Relaxed structures: K3NiO2

One point defect at a time was put into K3NiO2: Ni vacancy; Ni interstitial; H interstitial. The perfect cell has 24 atoms. Its lattice was held, and the atoms relaxed.

A neutral Ni vacancy in K3NiO2 (P41212), 24-atom cell, spin-polarized, relaxed in r2SCAN:
23
Lattice="6.0231 0 0 0 6.0231 0 0 0 13.7457" pbc="T T T"
K 0.613 0.613 0
O 1.604 4.375 0.408
K 5.392 3.322 1.392
K 3.185 0.471 1.615
K 2.298 3.63 2.715
O 1.074 1.333 3.211
Ni 5.885 0.113 3.39
O 4.635 4.938 3.488
K 5.824 2.962 5.032
K 2.808 0.148 5.094
O 1.74 4.2 6.783
Ni 2.983 2.983 6.873
K 5.71 5.71 6.873
O 4.2 1.74 6.963
K 0.148 2.808 8.652
K 2.962 5.824 8.714
O 4.938 4.635 10.258
Ni 0.113 5.885 10.356
O 1.333 1.074 10.535
K 3.63 2.298 11.031
K 0.471 3.185 12.131
K 3.322 5.392 12.354
O 4.375 1.604 13.338

A neutral Ni vacancy in K3NiO2 (P41212), 24-atom cell, spin-polarized, relaxed in PBEsol:
23
Lattice="5.9771 0 0 0 5.9771 0 0 0 13.7605" pbc="T T T"
K 0.576 0.576 0
O 1.587 4.328 0.413
K 5.318 3.317 1.363
K 3.152 0.5 1.618
K 2.235 3.634 2.73
O 1.073 1.324 3.248
Ni 5.831 0.114 3.398
O 4.578 4.901 3.461
K 5.745 2.945 5.018
K 2.801 0.165 5.093
O 1.736 4.177 6.783
Ni 2.968 2.968 6.88
K 5.707 5.707 6.88
O 4.177 1.736 6.977
K 0.165 2.801 8.668
K 2.945 5.745 8.742
O 4.901 4.578 10.299
Ni 0.114 5.831 10.362
O 1.324 1.073 10.513
K 3.634 2.235 11.03
K 0.5 3.152 12.142
K 3.317 5.318 12.397
O 4.328 1.587 13.347

A neutral Ni interstitial in K3NiO2 (P41212), 24-atom cell, spin-polarized, relaxed in r2SCAN:
25
Lattice="6.0231 0 0 0 6.0231 0 0 0 13.7457" pbc="T T T"
K 0.635 0.631 0.036
O 4.426 1.947 0.034
Ni 3.175 3.174 0.124
O 1.947 4.422 0.244
K 3.335 0.133 1.73
K 0 3.238 1.767
O 1.263 1.152 3.212
Ni 0.037 5.944 3.447
K 2.759 3.244 3.466
O 4.86 4.694 3.779
K 5.966 2.426 5.205
K 2.797 5.996 5.17
K 5.489 5.108 6.326
O 1.788 3.864 6.537
Ni 3.024 2.667 6.941
O 4.145 1.377 7.508
K 2.044 5.825 8.426
Ni 4.742 0.271 8.801
K 0.231 2.942 8.758
O 5.016 5.024 10.074
K 3.453 2.845 10.374
Ni 0.18 0.302 10.588
O 1.404 1.499 10.95
K 3.366 0.065 12.082
K 0.191 3.465 12.189

A neutral Ni interstitial in K3NiO2 (P41212), 24-atom cell, spin-polarized, relaxed in PBEsol:
25
Lattice="5.9771 0 0 0 5.9771 0 0 0 13.7605" pbc="T T T"
O 4.397 1.944 0.038
K 0.642 0.64 0.118
Ni 3.166 3.163 0.113
O 1.953 4.398 0.218
K 3.337 0.127 1.765
K 5.976 3.255 1.792
O 1.248 1.169 3.15
Ni 0.034 5.909 3.442
K 2.777 3.166 3.503
O 4.776 4.691 3.784
K 2.713 5.925 5.118
K 5.922 2.421 5.161
K 5.409 5.077 6.308
O 1.756 3.792 6.538
Ni 2.981 2.604 6.986
O 4.115 1.354 7.589
K 1.982 5.768 8.358
K 0.219 2.882 8.73
Ni 4.687 0.232 8.852
O 5.064 4.978 10.111
K 3.405 2.846 10.305
Ni 0.223 0.304 10.634
O 1.406 1.514 11.011
K 3.352 0.09 12.097
K 0.207 3.45 12.204

A neutral H interstitial in K3NiO2 (P41212), 24-atom cell, spin-polarized, relaxed in r2SCAN:
25
Lattice="6.0231 0 0 0 6.0231 0 0 0 13.7457" pbc="T T T"
K 0.366 0.319 0.05
Ni 3.05 3.003 0.003
O 1.832 4.251 0.199
K 3.181 0.112 1.704
K 5.882 3.128 1.71
O 1.211 1.25 3.232
Ni 6.014 0.004 3.417
K 2.666 3.352 3.417
O 4.767 4.806 3.602
K 2.889 0.136 5.125
K 5.905 2.837 5.13
O 1.766 4.186 6.635
Ni 3.015 2.968 6.832
K 5.697 5.651 6.785
O 4.242 1.722 7.017
K 2.892 5.881 8.544
K 0.158 2.897 8.594
O 4.778 4.802 10.109
K 3.253 2.765 10.29
H 1.354 4.663 10.29
Ni 0.197 5.821 10.29
O 1.216 1.239 10.471
K 0.137 3.125 12.036
K 3.121 5.86 11.985
O 4.296 1.775 13.563

A neutral H interstitial in K3NiO2 (P41212), 24-atom cell, spin-polarized, relaxed in PBEsol:
25
Lattice="5.9771 0 0 0 5.9771 0 0 0 13.7605" pbc="T T T"
Ni 3.024 2.984 0.016
O 1.817 4.219 0.189
K 3.14 0.111 1.692
K 5.854 3.088 1.697
O 1.21 1.235 3.284
K 2.675 3.297 3.42
Ni 5.976 5.972 3.421
O 4.736 4.761 3.557
K 2.883 0.117 5.145
K 5.86 2.831 5.15
O 1.752 4.155 6.654
Ni 2.988 2.948 6.826
O 4.203 1.716 6.999
K 5.669 5.617 6.975
K 2.849 5.852 8.594
K 0.153 2.847 8.656
O 4.738 4.737 10.058
K 3.203 2.769 10.301
H 1.315 4.656 10.301
Ni 0.185 5.788 10.301
O 1.236 1.234 10.543
K 3.124 5.819 11.946
K 0.12 3.122 12.008
K 0.354 0.301 13.629
O 4.255 1.769 13.603
